Relaxed structures: ScNbSi2

Biaxial strain was applied to ScNbSi2 in the (010) plane. Positive strain is tensile. Indices refer to the conventional cell of the ordered crystal (Pmn21). The atoms and the rest of the lattice relaxed, so that the only stress is the imposed one.

ScNbSi2 (Pmn21), -2.4% biaxial strain in the (010) plane, relaxed in PBEsol (VASP):
{"group": "Pmn2_1", "cell": {"a": 3.571, "b": 7.026, "c": 5.005}, "sites": [["Nb", "2a", 0, 0.5652, 0.1241], ["Sc", "2a", 0, 0.0722, 0.373], ["Si", "2a", 0, 0.2181, 0.8561], ["Si", "2a", 0, 0.7012, 0.6468]]}

ScNbSi2 (Pmn21), -1.2% biaxial strain in the (010) plane, relaxed in PBEsol (VASP):
{"group": "Pmn2_1", "cell": {"a": 3.615, "b": 6.948, "c": 5.067}, "sites": [["Nb", "2a", 0, 0.5665, 0.1237], ["Sc", "2a", 0, 0.0741, 0.3734], ["Si", "2a", 0, 0.2176, 0.8578], ["Si", "2a", 0, 0.7008, 0.6452]]}

ScNbSi2 (Pmn21), +1.2% biaxial strain in the (010) plane, relaxed in PBEsol (VASP):
{"group": "Pmn2_1", "cell": {"a": 3.703, "b": 6.809, "c": 5.19}, "sites": [["Nb", "2a", 0, 0.5691, 0.1234], ["Sc", "2a", 0, 0.0776, 0.3738], ["Si", "2a", 0, 0.2169, 0.8604], ["Si", "2a", 0, 0.6999, 0.6424]]}

ScNbSi2 (Pmn21), +2.4% biaxial strain in the (010) plane, relaxed in PBEsol (VASP):
{"group": "Pmn2_1", "cell": {"a": 3.747, "b": 6.746, "c": 5.251}, "sites": [["Nb", "2a", 0, 0.5704, 0.1235], ["Sc", "2a", 0, 0.079, 0.3737], ["Si", "2a", 0, 0.2167, 0.8615], ["Si", "2a", 0, 0.6994, 0.6413]]}

ScNbSi2 (Pmn21), +2.4% biaxial strain in the (010) plane, other dimensions held, relaxed in PBEsol (VASP):
{"group": "Pmn2_1", "cell": {"a": 3.747, "b": 6.876, "c": 5.251}, "sites": [["Nb", "2a", 0, 0.5688, 0.1233], ["Sc", "2a", 0, 0.078, 0.3736], ["Si", "2a", 0, 0.2182, 0.8608], ["Si", "2a", 0, 0.6987, 0.6423]]}
